Relaxed structures: Co5SbO12

In Co5SbO12, every Sb atom was replaced by Mn or Bi. Each began in the structure of Co5SbO12, and the atoms and the lattice relaxed within its symmetry.

Co5MnO12 (C2/m), spin-polarized, relaxed in PBE+D3(BJ):
{"group": "C2/m", "cell": {"a": 4.87, "b": 8.436, "c": 9.071, "beta": 100.34}, "sites": [["Co", "2d", 0, 0.5, 0.5], ["Co", "4g", 0, 0.3333, 0], ["Co", "4h", 0, 0.1667, 0.5], ["Mn", "2a", 0, 0, 0], ["O", "4i", 0.1317, 0, 0.3956], ["O", "4i", 0.1979, 0.5, 0.1072], ["O", "8j", 0.1319, 0.3334, 0.3959], ["O", "8j", 0.2048, 0.169, 0.1072]]}

Co5BiO12 (C2/m), spin-polarized, relaxed in PBE+D3(BJ):
{"group": "C2/m", "cell": {"a": 5.054, "b": 8.754, "c": 8.917, "beta": 100.89}, "sites": [["Bi", "2a", 0, 0, 0], ["Co", "2d", 0, 0.5, 0.5], ["Co", "4g", 0, 0.3333, 0], ["Co", "4h", 0, 0.1665, 0.5], ["O", "4i", 0.1318, 0, 0.397], ["O", "4i", 0.1634, 0.5, 0.1154], ["O", "8j", 0.1339, 0.3335, 0.401], ["O", "8j", 0.226, 0.1875, 0.1154]]}
